Relaxed structures: MoS2

Biaxial strain was applied to MoS2 in the (0001) plane. Positive strain is tensile. The atoms and the rest of the lattice relaxed, so that the only stress is the imposed one.

MoS2 (R3m), -0.8% biaxial strain in the (0001) plane, relaxed in rev-vdW-DF2 (Quantum ESPRESSO):
{"group": "R3m", "cell": {"a": 3.148, "c": 18.537}, "sites": [["Mo", "3a", 0, 0, 0], ["S", "3a", 0, 0, 0.5816], ["S", "3a", 0, 0, 0.7517]]}

MoS2 (R3m), -0.8% biaxial strain in the (0001) plane, relaxed in r2SCAN+D3(BJ) (VASP):
{"group": "R3m", "cell": {"a": 3.146, "c": 18.48}, "sites": [["Mo", "3a", 0, 0, 0], ["S", "3a", 0, 0, 0.5822], ["S", "3a", 0, 0, 0.7511]]}

MoS2 (R3m), -1.6% biaxial strain in the (0001) plane, relaxed in rev-vdW-DF2 (Quantum ESPRESSO):
{"group": "R3m", "cell": {"a": 3.123, "c": 18.631}, "sites": [["Mo", "3a", 0, 0, 0], ["S", "3a", 0, 0, 0.2482], ["S", "3a", 0, 0, 0.4185]]}

MoS2 (R3m), -1.6% biaxial strain in the (0001) plane, relaxed in r2SCAN+D3(BJ) (VASP):
{"group": "R3m", "cell": {"a": 3.121, "c": 18.561}, "sites": [["Mo", "3a", 0, 0, 0], ["S", "3a", 0, 0, 0.5821], ["S", "3a", 0, 0, 0.7512]]}

MoS2 (R3m), -2.4% biaxial strain in the (0001) plane, relaxed in rev-vdW-DF2 (Quantum ESPRESSO):
{"group": "R3m", "cell": {"a": 3.098, "c": 18.726}, "sites": [["Mo", "3a", 0, 0, 0], ["S", "3a", 0, 0, 0.2482], ["S", "3a", 0, 0, 0.4185]]}

MoS2 (R3m), -2.4% biaxial strain in the (0001) plane, relaxed in r2SCAN+D3(BJ) (VASP):
{"group": "R3m", "cell": {"a": 3.095, "c": 18.643}, "sites": [["Mo", "3a", 0, 0, 0], ["S", "3a", 0, 0, 0.2487], ["S", "3a", 0, 0, 0.418]]}

MoS2 (R3m), -2.4% biaxial strain in the (0001) plane, other dimensions held, relaxed in rev-vdW-DF2 (Quantum ESPRESSO):
{"group": "R3m", "cell": {"a": 3.098, "c": 18.444}, "sites": [["Mo", "3a", 0, 0, 0], ["S", "3a", 0, 0, 0.247], ["S", "3a", 0, 0, 0.4197]]}

MoS2 (R3m), -2.4% biaxial strain in the (0001) plane, other dimensions held, relaxed in r2SCAN+D3(BJ) (VASP):
{"group": "R3m", "cell": {"a": 3.095, "c": 18.4}, "sites": [["Mo", "3a", 0, 0, 0], ["S", "3a", 0, 0, 0.2477], ["S", "3a", 0, 0, 0.419]]}
